Computed properties of In5Sb3 (I4/mmm)

This crystal was derived from Bi (P21/m) by replacing Bi by In, then replacing 37.5% of the In by Sb in an ordered pattern.

Structure relaxed by PBE in a DFT program. Relaxed separately: the machine-learned potential PET-OMAD-S and r2SCAN.

Computing times, on virtual CPUs of a shared Intel Xeon (Granite Rapids) server
Method | k-points | One run
PBE | 7×7×7 | 89 s on 1 CPU
r2SCAN | 7×7×7 | 95 s on 1 CPU
PET-OMAD-S | n/a | under 1 s on 1 CPU
One run is the wall time to compute the 8-atom cell from scratch, at fixed geometry with those k-points, plus any analysis of its bands, orbitals and charges, which differs between methods.

A machine-learned potential finds that this structure, once disturbed, distorts and gains at least 71 meV per atom. The density of states is a broadened average over interpolated bands, and can be 20% or more from the value at the Fermi level itself. PBE: This metal's shear constants change too much with the k-mesh or smearing to give.

Property | PBE | PET-OMAD-S | r2SCAN
Formation energy (eV/atom) | 0.058 | 0.039 | n/a
Volume per atom (Å³) | 27.83 | 26.13 | 27.07
Bulk modulus (GPa) | 41 | 47 | 46
Density of states within 0.4 eV of E_F (states/eV per atom) | 0.51 | n/a | 0.45

It has no band gap in PBE, and the states at the Fermi level are mainly Sb p and In p.

A sample of this composition has been made, with a cell that fits I4/mcm (quoted by Wei et al., 2024).

At 0 K, PBE finds it unstable, with imaginary vibration at the zone centre (down to 50i cm⁻¹). In PBE it is unstable against its elements.

data_In5Sb3
_symmetry_space_group_name_H-M 'I4/mmm'
_symmetry_Int_Tables_number 139
_cell_length_a 8.172
_cell_length_b 8.172
_cell_length_c 6.668
_cell_angle_alpha 90
_cell_angle_beta 90
_cell_angle_gamma 90
loop_
_atom_site_label
_atom_site_fract_x
_atom_site_fract_y
_atom_site_fract_z
Sb1 0 0.5 0
In1 0.25 0.25 0.25
In2 0 0 0
Sb2 0 0 0.5